Hf2TaTiNb2C6 (C2)

Hf2TaTiNb2C6 was derived from Hf2TaTi3C6 (C2/m; itself made from TiC by substitution) by replacing 66.7% of the Ti by Nb in an ordered pattern.

Our DFT code relaxed the cell in r2SCAN, with our DFT code's soft PAW datasets, plane waves to 500 eV, Gaussian smearing of 0.1 eV. A copy was also relaxed with PBE (VASP) and the machine-learned potential MACE-MPA-0.

Computing times, on virtual CPUs of a shared Intel Xeon (Granite Rapids) server
Method | k-points | One run
r2SCAN (our DFT code) | 8×8×7 | 5 min on 2 CPUs
r2SCAN (VASP) | 8×8×7 | not given
PBE (VASP) | 8×8×7 | not given
revTPSS (VASP) | 8×8×7 | not given
MACE-MPA-0 | n/a | under 1 s on 1 CPU
One run is the wall time to compute the 12-atom cell from scratch, at fixed geometry with those k-points, plus any analysis of its bands, orbitals and charges, which differs between methods.

The density of states is a broadened average over interpolated bands, and can be 20% or more from the value at the Fermi level itself. The formation energy's elemental references include diamond-cubic C.

The crystal is monoclinic (C2). Its primitive cell in extended XYZ format, in Å:
12
Lattice="2.7582 -4.7791 -0.0002 2.7582 4.7791 -0.0002 -1.8392 0 5.2007" pbc="T T T"
C 3.687 0.015 1.346
C -0.01 0.015 3.854
C 0.926 -1.587 1.335
C 2.751 -1.587 3.865
C 0.901 1.572 1.334
C 2.777 1.572 3.866
Nb 2.758 -4.762 0
Nb 1.839 3.175 2.6
Ti 1.839 -3.184 2.6
Hf 2.758 -1.604 0
Hf 2.758 1.598 0
Ta 1.839 0 2.6

At 0 K, MACE-MPA-0 finds no imaginary vibration at the zone centre. Its r2SCAN energy of mixing from Hf2TaTi3C6 and Hf2TaNb3C6 in the C2/m structure is −8 meV/atom.

Formation energy (eV/atom): r2SCAN gives −0.935, PBE gives −0.826, MACE-MPA-0 gives −0.812
Volume per atom (Å³): r2SCAN gives 11.43, PBE gives 11.48, MACE-MPA-0 gives 11.53
Bulk modulus (GPa): MACE-MPA-0 gives 304
Density of states within 0.4 eV of E_F (states/eV per atom): r2SCAN gives 0.27, PBE gives 0.29

It has no band gap in r2SCAN.